Relaxed structures: WSiC2

The amount of In in WSiC2 was varied, by putting it in place of one W atom (site 2 of 2) in cells of 32 and 16 atoms. In each cell the atoms and the lattice relaxed.

WSiC2 (P3m1), relaxed in WC (SIESTA):
{"group": "P3m1", "cell": {"a": 3.095, "c": 11.128}, "sites": [["C", "1a", 0, 0, 0.7467], ["C", "1b", "1/3", "2/3", 0.2436], ["C", "1c", "2/3", "1/3", 0.5176], ["C", "1c", "2/3", "1/3", 0.9713], ["Si", "1a", 0, 0, 0.5734], ["Si", "1c", "2/3", "1/3", 0.801], ["W", "1b", "1/3", "2/3", 0.0653], ["W", "1c", "2/3", "1/3", 0.3291]]}

In substituting for W (site 2 of 2) in WSiC2 (P3m1), 12.5% In, relaxed in r2SCAN (VASP):
{"group": "P3m1", "cell": {"a": 6.227, "c": 11.156}, "sites": [["C", "1a", 0, 0, 0.5348], ["C", "1a", 0, 0, 0.9725], ["C", "1b", "1/3", "2/3", 0.2589], ["C", "1c", "2/3", "1/3", 0.7471], ["C", "3d", 0.0194, 0.5097, 0.969], ["C", "3d", 0.1674, 0.3348, 0.7473], ["C", "3d", 0.3388, 0.1694, 0.2356], ["C", "3d", 0.5001, 0.0002, 0.5184], ["In", "1a", 0, 0, 0.3436], ["Si", "1a", 0, 0, 0.8006], ["Si", "1c", "2/3", "1/3", 0.5729], ["Si", "3d", 0.0009, 0.5004, 0.8009], ["Si", "3d", 0.1683, 0.3367, 0.5762], ["W", "1b", "1/3", "2/3", 0.0727], ["W", "3d", 0.3449, 0.1724, 0.0571], ["W", "3d", 0.5094, 0.0188, 0.3253]]}

In substituting for W (site 2 of 2) in WSiC2 (P3m1), 12.5% In, relaxed in PBEsol (GPAW):
{"group": "P3m1", "cell": {"a": 6.209, "c": 11.137}, "sites": [["C", "1a", 0, 0, 0.5354], ["C", "1a", 0, 0, 0.9729], ["C", "1b", "1/3", "2/3", 0.2579], ["C", "1c", "2/3", "1/3", 0.7465], ["C", "3d", 0.0185, 0.5093, 0.9701], ["C", "3d", 0.1676, 0.3352, 0.7472], ["C", "3d", 0.3371, 0.1685, 0.2363], ["C", "3d", 0.5001, 0.0001, 0.516], ["In", "1a", 0, 0, 0.3455], ["Si", "1a", 0, 0, 0.8003], ["Si", "1c", "2/3", "1/3", 0.5718], ["Si", "3d", 0.0005, 0.5002, 0.8014], ["Si", "3d", 0.1688, 0.3376, 0.5756], ["W", "1b", "1/3", "2/3", 0.0732], ["W", "3d", 0.3433, 0.1717, 0.0584], ["W", "3d", 0.5083, 0.0166, 0.3245]]}

In substituting for W (site 2 of 2) in WSiC2 (P3m1), 12.5% In, relaxed in WC (SIESTA):
{"group": "P3m1", "cell": {"a": 6.233, "c": 11.171}, "sites": [["C", "1a", 0, 0, 0.5352], ["C", "1a", 0, 0, 0.973], ["C", "1b", "1/3", "2/3", 0.2586], ["C", "1c", "2/3", "1/3", 0.7469], ["C", "3d", 0.0194, 0.5097, 0.9706], ["C", "3d", 0.1676, 0.3352, 0.7472], ["C", "3d", 0.3389, 0.1695, 0.2354], ["C", "3d", 0.5002, 0.0004, 0.5159], ["In", "1a", 0, 0, 0.345], ["Si", "1a", 0, 0, 0.8003], ["Si", "1c", "2/3", "1/3", 0.5723], ["Si", "3d", 0.0007, 0.5003, 0.8016], ["Si", "3d", 0.1688, 0.3376, 0.5756], ["W", "1b", "1/3", "2/3", 0.0739], ["W", "3d", 0.3434, 0.1717, 0.0576], ["W", "3d", 0.5086, 0.0173, 0.3249]]}

In substituting for W (site 2 of 2) in WSiC2 (P3m1), 25% In, relaxed in r2SCAN (VASP):
16
Lattice="1.5787 -2.7344 0 -3.1574 0 0 0 0 -22.1234" pbc="T T T"
C -1.579 -0.911 -21.81
Si -1.579 -0.911 -19.896
C 0 -1.823 -19.32
Si 0 -1.823 -17.384
C -1.579 -0.911 -16.811
W -1.579 -0.911 -14.682
C 0 0 -13.792
W 0 0 -11.817
C -1.579 -0.911 -10.804
Si -1.579 -0.911 -8.923
C 0 -1.823 -8.333
Si 0 -1.823 -6.419
C -1.579 -0.911 -5.853
In -1.579 -0.911 -3.634
C 0 0 -2.437
W 0 0 -0.56

In substituting for W (site 2 of 2) in WSiC2 (P3m1), 25% In, relaxed in PBEsol (GPAW):
16
Lattice="1.5745 -2.727 0 -3.1489 0 0 0 0 -22.0773" pbc="T T T"
C -1.574 -0.909 -21.77
Si -1.574 -0.909 -19.852
C 0 -1.818 -19.271
Si 0 -1.818 -17.336
C -1.574 -0.909 -16.754
W -1.574 -0.909 -14.648
C 0 0 -13.769
W 0 0 -11.805
C -1.574 -0.909 -10.799
Si -1.574 -0.909 -8.911
C 0 -1.818 -8.32
Si 0 -1.818 -6.403
C -1.574 -0.909 -5.833
In -1.574 -0.909 -3.632
C 0 0 -2.433
W 0 0 -0.558

In substituting for W (site 2 of 2) in WSiC2 (P3m1), 25% In, relaxed in WC (SIESTA):
16
Lattice="1.5808 -2.738 0 -3.1616 0 0 0 0 -22.1663" pbc="T T T"
C -1.581 -0.913 -21.852
Si -1.581 -0.913 -19.927
C 0 -1.825 -19.343
Si 0 -1.825 -17.402
C -1.581 -0.913 -16.813
W -1.581 -0.913 -14.705
C 0 0 -13.825
W 0 0 -11.853
C -1.581 -0.913 -10.853
Si -1.581 -0.913 -8.955
C 0 -1.825 -8.362
Si 0 -1.825 -6.438
C -1.581 -0.913 -5.867
In -1.581 -0.913 -3.651
C 0 0 -2.434
W 0 0 -0.548
